Relaxed structures from a DFT study of N on Se's site in WSe2 (P63/mmc)

They can include metastable forms and reference structures, such as a clean host or a free molecule. Learned potentials proposed many of the starting structures, and made any amorphous part.

A periodic cell (NSe35W18, charge -1), relaxed in r2SCAN+rVV10:
54
Lattice="9.9001 0 0 4.95 8.5737 0 0 0 13.1509" pbc="T T T"
Se 1.658 0.95 1.62
Se 8.249 0.949 1.62
Se 4.954 0.953 1.624
Se 3.304 3.81 1.623
Se 6.603 3.81 1.624
Se 9.904 3.815 1.618
Se 4.953 6.668 1.624
Se 8.254 6.667 1.622
Se 11.554 6.667 1.622
W 3.297 1.898 3.285
W 6.598 1.898 3.285
W 9.898 1.9 3.274
W 4.947 4.756 3.286
W 8.248 4.756 3.285
W 11.547 4.756 3.285
W 6.598 7.615 3.284
W 9.898 7.613 3.284
W 13.196 7.614 3.285
Se 1.649 0.954 4.943
Se 4.954 0.951 4.946
Se 8.26 0.954 4.942
Se 3.303 3.808 4.948
Se 6.605 3.808 4.947
Se 9.905 3.804 4.945
Se 4.954 6.67 4.946
Se 8.254 6.667 4.948
Se 11.554 6.666 4.948
Se 9.902 7.617 8.15
Se 3.244 1.89 8.179
Se 6.654 1.897 8.176
Se 8.293 4.711 8.185
Se 11.507 4.715 8.182
Se 4.947 4.758 8.163
Se 6.577 7.677 8.185
Se 13.223 7.668 8.181
N 9.892 1.897 8.87
W 4.96 0.933 9.818
W 3.304 3.812 9.824
W 6.606 3.816 9.826
W 4.958 6.666 9.828
W 8.269 6.678 9.818
W 11.54 6.683 9.818
W 1.527 1.031 9.861
W 8.367 1.02 9.86
W 9.907 3.658 9.863
Se 3.292 1.888 11.47
Se 6.601 1.891 11.475
Se 4.947 4.756 11.489
Se 8.272 4.755 11.473
Se 11.532 4.758 11.47
Se 6.606 7.638 11.472
Se 9.902 7.619 11.48
Se 13.192 7.626 11.473
Se 9.89 1.892 11.701

A periodic cell (NSe35W18, charge +1), relaxed in r2SCAN+rVV10:
54
Lattice="9.9001 0 0 4.95 8.5737 0 0 0 13.1509" pbc="T T T"
Se 1.658 0.948 1.639
Se 8.247 0.948 1.638
Se 4.953 0.953 1.641
Se 3.305 3.81 1.642
Se 6.601 3.81 1.642
Se 9.903 3.816 1.637
Se 4.953 6.666 1.644
Se 8.255 6.669 1.641
Se 11.552 6.668 1.64
W 3.296 1.9 3.302
W 6.597 1.9 3.301
W 9.894 1.9 3.289
W 4.946 4.757 3.307
W 8.246 4.757 3.301
W 11.545 4.757 3.301
W 6.597 7.614 3.303
W 9.896 7.616 3.304
W 13.195 7.614 3.302
Se 1.648 0.958 4.95
Se 4.954 0.958 4.957
Se 8.257 0.957 4.952
Se 3.299 3.811 4.959
Se 6.605 3.809 4.958
Se 9.903 3.807 4.954
Se 4.952 6.674 4.958
Se 8.253 6.669 4.958
Se 11.554 6.668 4.959
Se 3.24 1.897 8.148
Se 6.65 1.906 8.142
Se 8.282 4.713 8.147
Se 11.512 4.711 8.149
Se 4.948 4.758 8.11
Se 9.896 7.614 8.119
Se 6.573 7.667 8.147
Se 13.228 7.659 8.145
N 9.892 1.894 8.903
W 1.542 1.021 9.821
W 4.959 0.963 9.767
W 8.366 1.02 9.808
W 9.905 3.681 9.826
W 3.312 3.818 9.778
W 6.598 3.825 9.779
W 4.961 6.656 9.78
W 8.26 6.675 9.774
W 11.563 6.672 9.769
Se 3.295 1.9 11.428
Se 6.601 1.904 11.425
Se 8.257 4.76 11.433
Se 11.544 4.758 11.428
Se 6.601 7.627 11.432
Se 9.901 7.619 11.417
Se 13.202 7.621 11.425
Se 4.949 4.759 11.456
Se 9.894 1.899 11.672

A periodic cell (NSe35W18, atomic moments summing to 0.9 μB), relaxed in r2SCAN+rVV10:
54
Lattice="9.9001 0 0 4.95 8.5737 0 0 0 13.1509" pbc="T T T"
Se 1.659 0.948 1.624
Se 8.248 0.948 1.624
Se 4.954 0.953 1.627
Se 3.305 3.809 1.627
Se 6.602 3.809 1.627
Se 9.904 3.815 1.622
Se 4.954 6.666 1.628
Se 8.255 6.667 1.625
Se 11.554 6.667 1.625
W 3.297 1.898 3.288
W 6.598 1.898 3.287
W 9.897 1.899 3.275
W 4.947 4.756 3.29
W 8.248 4.756 3.287
W 11.547 4.756 3.287
W 6.598 7.614 3.287
W 9.898 7.614 3.287
W 13.196 7.614 3.288
Se 1.649 0.955 4.941
Se 4.954 0.953 4.946
Se 8.259 0.955 4.942
Se 3.302 3.809 4.947
Se 6.605 3.808 4.947
Se 9.904 3.805 4.944
Se 4.954 6.671 4.947
Se 8.254 6.667 4.947
Se 11.554 6.667 4.948
Se 3.243 1.895 8.181
Se 6.65 1.901 8.178
Se 8.284 4.711 8.183
Se 11.512 4.713 8.183
Se 4.948 4.758 8.153
Se 9.898 7.615 8.154
Se 6.573 7.67 8.183
Se 13.225 7.662 8.181
N 9.894 1.897 8.904
W 4.959 0.951 9.812
W 3.309 3.815 9.819
W 6.6 3.819 9.822
W 4.959 6.659 9.822
W 8.262 6.675 9.815
W 11.554 6.675 9.813
W 1.538 1.023 9.858
W 8.363 1.017 9.852
W 9.906 3.673 9.861
Se 3.293 1.895 11.468
Se 6.602 1.897 11.468
Se 4.948 4.756 11.492
Se 8.264 4.755 11.471
Se 11.539 4.756 11.467
Se 6.602 7.63 11.47
Se 9.9 7.616 11.465
Se 13.198 7.622 11.467
Se 9.893 1.895 11.7

A periodic cell (NSe75W38, atomic moments summing to 0.9 μB), relaxed in r2SCAN+rVV10:
114
Lattice="-11.5501 -8.5737 0 -13.2001 5.7158 0 -6.6001 0 -13.1509" pbc="T T T"
Se -16.499 -7.621 -11.54
Se -24.75 -4.76 -11.527
Se -21.451 -4.762 -11.533
Se -18.151 -4.762 -11.539
Se -14.851 -4.762 -11.535
Se -26.4 -1.905 -11.535
Se -23.1 -1.907 -11.533
Se -19.799 -1.905 -11.534
Se -16.501 -1.905 -11.534
Se -13.201 -1.902 -11.532
Se -9.901 -1.904 -11.535
Se -24.75 0.954 -11.535
Se -21.449 0.952 -11.535
Se -18.149 0.955 -11.533
Se -14.855 0.951 -11.527
Se -11.546 0.951 -11.528
Se -8.253 0.952 -11.538
Se -19.801 3.811 -11.535
Se -16.499 3.811 -11.532
W -18.151 -6.669 -9.879
W -14.852 -6.668 -9.872
W -26.401 -3.808 -9.867
W -23.099 -3.81 -9.866
W -19.799 -3.811 -9.87
W -16.503 -3.812 -9.871
W -13.202 -3.81 -9.871
W -24.751 -0.951 -9.871
W -21.45 -0.953 -9.87
W -18.151 -0.951 -9.87
W -14.853 -0.954 -9.866
W -11.55 -0.954 -9.867
W -8.25 -0.95 -9.871
W -23.099 1.907 -9.872
W -19.801 1.907 -9.87
W -16.502 1.907 -9.866
W -13.2 1.905 -9.868
W -9.896 1.906 -9.867
W -18.151 4.766 -9.871
Se -16.506 -7.618 -8.209
Se -21.447 -4.762 -8.204
Se -18.151 -4.771 -8.209
Se -14.853 -4.764 -8.208
Se -11.55 -4.761 -8.209
Se -26.402 -1.902 -8.206
Se -23.101 -1.903 -8.206
Se -19.8 -1.906 -8.207
Se -16.504 -1.908 -8.206
Se -13.201 -1.907 -8.205
Se -9.897 -1.904 -8.207
Se -21.451 0.952 -8.208
Se -18.152 0.954 -8.206
Se -14.851 0.952 -8.204
Se -11.547 0.953 -8.205
Se -8.242 0.956 -8.206
Se -19.801 3.813 -8.207
Se -16.502 3.815 -8.205
Se -13.201 3.81 -8.204
Se -14.925 -6.673 -4.952
Se -11.563 -6.665 -4.982
Se -19.759 -3.873 -4.954
Se -16.543 -3.874 -4.953
Se -23.092 -3.817 -4.983
Se -13.211 -3.817 -4.982
Se -9.894 -3.802 -4.983
Se -21.449 -0.964 -4.984
Se -18.153 -0.964 -4.983
Se -14.856 -0.964 -4.989
Se -11.542 -0.95 -4.983
Se -8.22 -0.886 -4.953
Se -4.984 -0.886 -4.952
Se -19.801 1.915 -4.982
Se -16.509 1.915 -4.985
Se -13.191 1.907 -4.988
Se -9.829 1.899 -4.955
Se -14.861 4.771 -4.982
N -6.605 1.904 -4.221
W -13.213 -7.619 -3.317
W -18.153 -4.901 -3.259
W -21.447 -4.766 -3.307
W -14.855 -4.766 -3.306
W -11.553 -4.757 -3.322
W -8.246 -4.765 -3.323
W -23.105 -1.909 -3.323
W -19.798 -1.916 -3.319
W -16.506 -1.915 -3.321
W -13.201 -1.908 -3.324
W -9.896 -1.898 -3.318
W -6.601 -1.902 -3.306
W -18.155 0.95 -3.324
W -14.851 0.952 -3.33
W -11.544 0.952 -3.321
W -8.132 1.022 -3.261
W -5.072 1.022 -3.261
W -16.507 3.819 -3.319
W -13.201 3.814 -3.324
Se -11.555 -6.665 -1.661
Se -23.104 -3.81 -1.654
Se -13.199 -3.807 -1.652
Se -9.896 -3.809 -1.661
Se -6.6 -3.816 -1.653
Se -21.453 -0.958 -1.662
Se -18.151 -0.956 -1.662
Se -14.853 -0.953 -1.665
Se -11.55 -0.953 -1.661
Se -16.502 1.905 -1.665
Se -13.2 1.905 -1.665
Se -14.851 4.763 -1.661
Se -14.861 -6.674 -1.648
Se -19.794 -3.815 -1.647
Se -16.51 -3.813 -1.649
Se -8.253 -0.943 -1.648
Se -4.949 -0.942 -1.649
Se -9.895 1.898 -1.65
Se -6.602 1.905 -1.415

A periodic cell (NSe75W38, charge -1), relaxed in r2SCAN+rVV10:
114
Lattice="-11.5501 -8.5737 0 -13.2001 5.7158 0 -6.6001 0 -13.1509" pbc="T T T"
Se -16.498 -7.622 -11.539
Se -24.75 -4.762 -11.528
Se -21.45 -4.764 -11.533
Se -18.151 -4.763 -11.538
Se -14.851 -4.763 -11.535
Se -26.399 -1.905 -11.535
Se -23.1 -1.907 -11.533
Se -19.8 -1.906 -11.535
Se -16.501 -1.906 -11.535
Se -13.201 -1.903 -11.533
Se -9.901 -1.904 -11.534
Se -24.751 0.954 -11.535
Se -21.45 0.952 -11.535
Se -18.149 0.955 -11.534
Se -14.854 0.951 -11.528
Se -11.545 0.951 -11.528
Se -8.253 0.952 -11.537
Se -19.8 3.811 -11.535
Se -16.499 3.811 -11.532
W -18.15 -6.669 -9.878
W -14.852 -6.669 -9.871
W -26.401 -3.809 -9.867
W -23.098 -3.811 -9.866
W -19.799 -3.812 -9.87
W -16.503 -3.812 -9.871
W -13.201 -3.81 -9.87
W -24.751 -0.952 -9.87
W -21.45 -0.953 -9.871
W -18.15 -0.952 -9.871
W -14.852 -0.955 -9.867
W -11.55 -0.954 -9.867
W -8.249 -0.951 -9.87
W -23.099 1.906 -9.871
W -19.8 1.906 -9.871
W -16.502 1.907 -9.866
W -13.199 1.904 -9.868
W -9.896 1.906 -9.866
W -18.15 4.766 -9.871
Se -16.505 -7.618 -8.207
Se -21.447 -4.763 -8.203
Se -18.15 -4.771 -8.207
Se -14.853 -4.764 -8.207
Se -11.55 -4.761 -8.207
Se -26.402 -1.903 -8.205
Se -23.101 -1.904 -8.205
Se -19.799 -1.906 -8.207
Se -16.504 -1.908 -8.205
Se -13.201 -1.907 -8.204
Se -9.897 -1.905 -8.206
Se -21.449 0.952 -8.207
Se -18.152 0.954 -8.205
Se -14.851 0.952 -8.204
Se -11.547 0.952 -8.204
Se -8.242 0.955 -8.204
Se -19.8 3.812 -8.206
Se -16.501 3.814 -8.204
Se -13.201 3.809 -8.204
Se -14.931 -6.68 -4.953
Se -11.565 -6.67 -4.979
Se -19.75 -3.875 -4.954
Se -16.552 -3.875 -4.954
Se -23.081 -3.823 -4.978
Se -13.22 -3.822 -4.977
Se -9.895 -3.799 -4.98
Se -21.445 -0.964 -4.981
Se -18.155 -0.954 -4.98
Se -14.863 -0.965 -4.986
Se -11.548 -0.954 -4.98
Se -8.223 -0.877 -4.954
Se -4.981 -0.875 -4.954
Se -19.802 1.926 -4.978
Se -16.507 1.922 -4.983
Se -13.186 1.903 -4.983
Se -9.821 1.892 -4.955
Se -14.852 4.767 -4.98
N -6.603 1.906 -4.264
W -13.211 -7.629 -3.314
W -18.151 -4.914 -3.259
W -21.437 -4.772 -3.303
W -14.864 -4.771 -3.302
W -11.554 -4.76 -3.32
W -8.247 -4.763 -3.321
W -23.102 -1.91 -3.321
W -19.791 -1.91 -3.315
W -16.514 -1.908 -3.317
W -13.209 -1.911 -3.32
W -9.904 -1.895 -3.314
W -6.602 -1.89 -3.303
W -11.542 0.942 -3.316
W -18.154 0.961 -3.32
W -14.852 0.952 -3.326
W -8.121 1.028 -3.259
W -5.083 1.03 -3.26
W -16.497 3.825 -3.315
W -13.193 3.809 -3.32
Se -11.555 -6.667 -1.659
Se -23.095 -3.813 -1.652
Se -13.207 -3.814 -1.651
Se -9.897 -3.808 -1.658
Se -6.601 -3.804 -1.652
Se -21.45 -0.957 -1.659
Se -14.86 -0.954 -1.66
Se -11.558 -0.958 -1.655
Se -18.153 -0.946 -1.657
Se -16.5 1.912 -1.66
Se -13.197 1.901 -1.661
Se -14.844 4.76 -1.655
Se -14.867 -6.681 -1.645
Se -19.783 -3.817 -1.644
Se -16.519 -3.814 -1.646
Se -8.256 -0.934 -1.645
Se -4.946 -0.931 -1.647
Se -9.887 1.89 -1.645
Se -6.602 1.905 -1.414

A periodic cell (NSe35W18, net moment 1 μB), relaxed in HSE06:
54
Lattice="9.9001 0 0 4.95 8.5737 0 0 0 13.1509" pbc="T T T"
Se 1.659 0.948 1.633
Se 8.247 0.947 1.633
Se 4.953 0.951 1.636
Se 3.304 3.809 1.636
Se 6.602 3.809 1.636
Se 9.903 3.814 1.633
Se 4.953 6.665 1.637
Se 8.253 6.667 1.637
Se 11.553 6.666 1.636
W 3.298 1.899 3.288
W 6.598 1.899 3.287
W 9.898 1.899 3.275
W 4.948 4.756 3.29
W 8.248 4.756 3.287
W 11.548 4.756 3.287
W 6.598 7.615 3.287
W 9.898 7.614 3.287
W 13.198 7.615 3.288
Se 1.648 0.955 4.933
Se 4.953 0.952 4.937
Se 8.258 0.954 4.933
Se 3.3 3.808 4.938
Se 6.605 3.808 4.938
Se 9.903 3.803 4.933
Se 4.952 6.67 4.938
Se 8.253 6.667 4.936
Se 11.553 6.667 4.937
Se 3.244 1.895 8.192
Se 6.651 1.902 8.189
Se 8.285 4.711 8.192
Se 11.514 4.714 8.192
Se 4.949 4.759 8.164
Se 9.899 7.616 8.163
Se 6.574 7.67 8.192
Se 13.226 7.662 8.19
N 9.895 1.898 8.912
W 4.958 0.95 9.812
W 3.308 3.814 9.819
W 6.6 3.819 9.822
W 4.958 6.66 9.822
W 8.261 6.674 9.815
W 11.553 6.675 9.813
W 1.536 1.022 9.858
W 8.364 1.016 9.852
W 9.905 3.673 9.861
Se 3.294 1.895 11.457
Se 6.603 1.898 11.457
Se 4.949 4.758 11.481
Se 8.264 4.755 11.461
Se 11.54 4.756 11.458
Se 6.603 7.63 11.461
Se 9.901 7.617 11.455
Se 13.199 7.622 11.458
Se 9.894 1.896 11.691

A periodic cell (NSe35W18, charge -1), relaxed in HSE06:
54
Lattice="9.9001 0 0 4.95 8.5737 0 0 0 13.1509" pbc="T T T"
Se 1.657 0.949 1.629
Se 8.248 0.949 1.629
Se 4.953 0.951 1.633
Se 3.302 3.809 1.632
Se 6.602 3.809 1.633
Se 9.903 3.813 1.629
Se 4.952 6.666 1.633
Se 8.252 6.667 1.633
Se 11.554 6.667 1.633
W 3.298 1.898 3.285
W 6.598 1.899 3.285
W 9.899 1.899 3.274
W 4.948 4.757 3.286
W 8.249 4.756 3.285
W 11.548 4.756 3.285
W 6.598 7.616 3.284
W 9.899 7.614 3.284
W 13.198 7.615 3.285
Se 4.953 0.95 4.937
Se 1.649 0.953 4.934
Se 8.258 0.954 4.934
Se 3.301 3.807 4.938
Se 6.604 3.808 4.938
Se 9.904 3.803 4.934
Se 4.953 6.668 4.937
Se 8.252 6.666 4.936
Se 11.553 6.666 4.937
Se 3.244 1.891 8.19
Se 6.656 1.897 8.187
Se 8.294 4.711 8.194
Se 11.508 4.716 8.191
Se 4.948 4.759 8.174
Se 9.903 7.619 8.159
Se 6.578 7.678 8.194
Se 13.224 7.668 8.19
N 9.893 1.898 8.879
W 4.959 0.932 9.818
W 3.303 3.812 9.824
W 6.605 3.816 9.826
W 4.958 6.667 9.828
W 8.268 6.677 9.818
W 11.539 6.683 9.818
W 1.525 1.03 9.861
W 8.367 1.019 9.86
W 9.906 3.657 9.863
Se 3.293 1.888 11.459
Se 6.603 1.892 11.463
Se 4.948 4.757 11.478
Se 8.273 4.755 11.464
Se 11.533 4.758 11.461
Se 6.608 7.639 11.463
Se 9.903 7.62 11.471
Se 13.193 7.627 11.464
Se 9.891 1.894 11.692

A periodic cell (NSe35W18, net moment 1 μB), relaxed in DD-RSH-CAM:
54
Lattice="9.9001 0 0 4.95 8.5737 0 0 0 13.1509" pbc="T T T"
Se 1.659 0.948 1.631
Se 8.247 0.948 1.63
Se 4.953 0.952 1.632
Se 3.304 3.809 1.632
Se 6.603 3.809 1.632
Se 9.903 3.814 1.63
Se 4.953 6.666 1.633
Se 8.254 6.667 1.632
Se 11.554 6.667 1.632
W 3.298 1.899 3.288
W 6.598 1.899 3.288
W 9.898 1.899 3.277
W 4.948 4.756 3.289
W 8.248 4.756 3.287
W 11.548 4.756 3.287
W 6.598 7.615 3.288
W 9.898 7.614 3.287
W 13.198 7.615 3.288
Se 1.648 0.955 4.939
Se 4.954 0.952 4.941
Se 8.259 0.955 4.94
Se 3.301 3.808 4.943
Se 6.605 3.808 4.942
Se 9.904 3.803 4.94
Se 4.953 6.669 4.942
Se 8.253 6.667 4.941
Se 11.554 6.667 4.942
Se 3.241 1.895 8.185
Se 6.653 1.902 8.182
Se 8.285 4.709 8.185
Se 11.513 4.711 8.185
Se 4.948 4.758 8.16
Se 9.898 7.616 8.158
Se 6.573 7.671 8.185
Se 13.227 7.663 8.183
N 9.895 1.898 8.916
W 4.956 0.952 9.812
W 3.306 3.813 9.819
W 6.601 3.818 9.821
W 4.958 6.661 9.822
W 8.263 6.675 9.813
W 11.553 6.673 9.812
W 1.532 1.024 9.86
W 8.37 1.02 9.852
W 9.905 3.669 9.862
Se 3.292 1.895 11.461
Se 6.604 1.897 11.46
Se 4.948 4.757 11.483
Se 8.264 4.755 11.465
Se 11.539 4.755 11.462
Se 6.604 7.63 11.464
Se 9.9 7.617 11.458
Se 13.198 7.623 11.461
Se 9.894 1.896 11.697

A periodic cell (NSe35W18, charge -1), relaxed in DD-RSH-CAM:
54
Lattice="9.9001 0 0 4.95 8.5737 0 0 0 13.1509" pbc="T T T"
Se 1.658 0.949 1.626
Se 8.248 0.949 1.626
Se 4.953 0.952 1.629
Se 3.303 3.809 1.628
Se 6.603 3.81 1.628
Se 9.903 3.814 1.626
Se 4.953 6.667 1.628
Se 8.253 6.667 1.628
Se 11.554 6.667 1.628
W 3.297 1.898 3.285
W 6.598 1.899 3.285
W 9.899 1.899 3.275
W 4.948 4.757 3.284
W 8.249 4.756 3.284
W 11.548 4.756 3.284
W 6.598 7.616 3.284
W 9.899 7.614 3.283
W 13.198 7.615 3.285
Se 1.648 0.954 4.939
Se 4.954 0.95 4.94
Se 8.259 0.954 4.939
Se 3.302 3.808 4.941
Se 6.604 3.808 4.94
Se 9.904 3.803 4.939
Se 4.953 6.668 4.94
Se 8.253 6.666 4.939
Se 11.554 6.666 4.94
Se 3.242 1.891 8.185
Se 6.657 1.897 8.183
Se 8.294 4.709 8.189
Se 11.508 4.713 8.186
Se 4.948 4.759 8.171
Se 9.902 7.619 8.155
Se 6.577 7.679 8.189
Se 13.225 7.67 8.185
N 9.894 1.898 8.877
W 4.958 0.929 9.819
W 3.303 3.812 9.824
W 6.606 3.816 9.827
W 4.958 6.667 9.829
W 8.271 6.679 9.819
W 11.537 6.684 9.819
W 1.52 1.032 9.862
W 8.373 1.022 9.862
W 9.905 3.652 9.864
Se 3.291 1.888 11.463
Se 6.604 1.891 11.467
Se 4.948 4.757 11.483
Se 8.273 4.754 11.467
Se 11.532 4.757 11.465
Se 6.607 7.639 11.467
Se 9.902 7.619 11.475
Se 13.193 7.627 11.468
Se 9.891 1.894 11.699
